Relaxed structures: Au5Zn

In Au5Zn, every Zn atom was replaced by Cu, Cd or In. Each began in the structure of Au5Zn, and the atoms and the lattice relaxed within its symmetry.

Au5Zn (P-62m), relaxed in LDA (VASP):
{"group": "P-62m", "cell": {"a": 4.899, "c": 4.673}, "sites": [["Au", "2c", "1/3", "2/3", 0], ["Au", "3g", 0, 0.6719, 0.5], ["Zn", "1a", 0, 0, 0]]}

Au5Zn (P-62m), relaxed in OFR2 (VASP):
{"group": "P-62m", "cell": {"a": 4.944, "c": 4.723}, "sites": [["Au", "2c", "1/3", "2/3", 0], ["Au", "3g", 0, 0.6725, 0.5], ["Zn", "1a", 0, 0, 0]]}

Au5Cu (P-62m), relaxed in r2SCAN (VASP):
{"group": "P-62m", "cell": {"a": 4.937, "c": 4.754}, "sites": [["Au", "2c", "1/3", "2/3", 0], ["Au", "3g", 0, 0.6735, 0.5], ["Cu", "1a", 0, 0, 0]]}

Au5Cu (P-62m), relaxed in PBEsol (GPAW):
{"group": "P-62m", "cell": {"a": 4.917, "c": 4.722}, "sites": [["Au", "2c", "1/3", "2/3", 0], ["Au", "3g", 0, 0.6728, 0.5], ["Cu", "1a", 0, 0, 0]]}

Au5Cu (P-62m), relaxed in OFR2 (VASP):
{"group": "P-62m", "cell": {"a": 4.899, "c": 4.721}, "sites": [["Au", "2c", "1/3", "2/3", 0], ["Au", "3g", 0, 0.6731, 0.5], ["Cu", "1a", 0, 0, 0]]}

Au5Cu (P-62m), relaxed in LDA (SIESTA):
{"group": "P-62m", "cell": {"a": 4.877, "c": 4.657}, "sites": [["Au", "2c", "1/3", "2/3", 0], ["Au", "3g", 0, 0.6738, 0.5], ["Cu", "1a", 0, 0, 0]]}

Au5Cd (P-62m), relaxed in PBEsol (GPAW):
{"group": "P-62m", "cell": {"a": 5.022, "c": 4.811}, "sites": [["Au", "2c", "1/3", "2/3", 0], ["Au", "3g", 0, 0.6655, 0.5], ["Cd", "1a", 0, 0, 0]]}

Au5Cd (P-62m), relaxed in OFR2 (VASP):
{"group": "P-62m", "cell": {"a": 5.016, "c": 4.818}, "sites": [["Au", "2c", "1/3", "2/3", 0], ["Au", "3g", 0, 0.6646, 0.5], ["Cd", "1a", 0, 0, 0]]}

Au5Cd (P-62m), relaxed in LDA (SIESTA):
{"group": "P-62m", "cell": {"a": 4.993, "c": 4.753}, "sites": [["Au", "2c", "1/3", "2/3", 0], ["Au", "3g", 0, 0.6653, 0.5], ["Cd", "1a", 0, 0, 0]]}

Au5In (P-62m), relaxed in PBEsol (GPAW):
{"group": "P-62m", "cell": {"a": 5.066, "c": 4.787}, "sites": [["Au", "2c", "1/3", "2/3", 0], ["Au", "3g", 0, 0.6667, 0.5], ["In", "1a", 0, 0, 0]]}

Au5In (P-62m), relaxed in LDA (VASP):
{"group": "P-62m", "cell": {"a": 5.014, "c": 4.73}, "sites": [["Au", "2c", "1/3", "2/3", 0], ["Au", "3g", 0, 0.6659, 0.5], ["In", "1a", 0, 0, 0]]}

Au5In (P-62m), relaxed in OFR2 (VASP):
{"group": "P-62m", "cell": {"a": 5.044, "c": 4.814}, "sites": [["Au", "2c", "1/3", "2/3", 0], ["Au", "3g", 0, 0.6666, 0.5], ["In", "1a", 0, 0, 0]]}

Au5Cd (P-62m), held on the lattice of Au5Zn, relaxed in r2SCAN (VASP):
{"group": "P-62m", "cell": {"a": 4.981, "c": 4.754}, "sites": [["Au", "2c", "1/3", "2/3", 0], ["Au", "3g", 0, 0.6655, 0.5], ["Cd", "1a", 0, 0, 0]]}

Au5Cd (P-62m), held on the lattice of Au5Zn, relaxed in PBEsol (GPAW):
{"group": "P-62m", "cell": {"a": 4.96, "c": 4.72}, "sites": [["Au", "2c", "1/3", "2/3", 0], ["Au", "3g", 0, 0.6661, 0.5], ["Cd", "1a", 0, 0, 0]]}

Au5Cd (P-62m), held on the lattice of Au5Zn, relaxed in OFR2 (VASP):
{"group": "P-62m", "cell": {"a": 4.944, "c": 4.722}, "sites": [["Au", "2c", "1/3", "2/3", 0], ["Au", "3g", 0, 0.6653, 0.5], ["Cd", "1a", 0, 0, 0]]}

Au5Cd (P-62m), held on the lattice of Au5Zn, relaxed in LDA (SIESTA):
{"group": "P-62m", "cell": {"a": 4.922, "c": 4.658}, "sites": [["Au", "2c", "1/3", "2/3", 0], ["Au", "3g", 0, 0.6657, 0.5], ["Cd", "1a", 0, 0, 0]]}
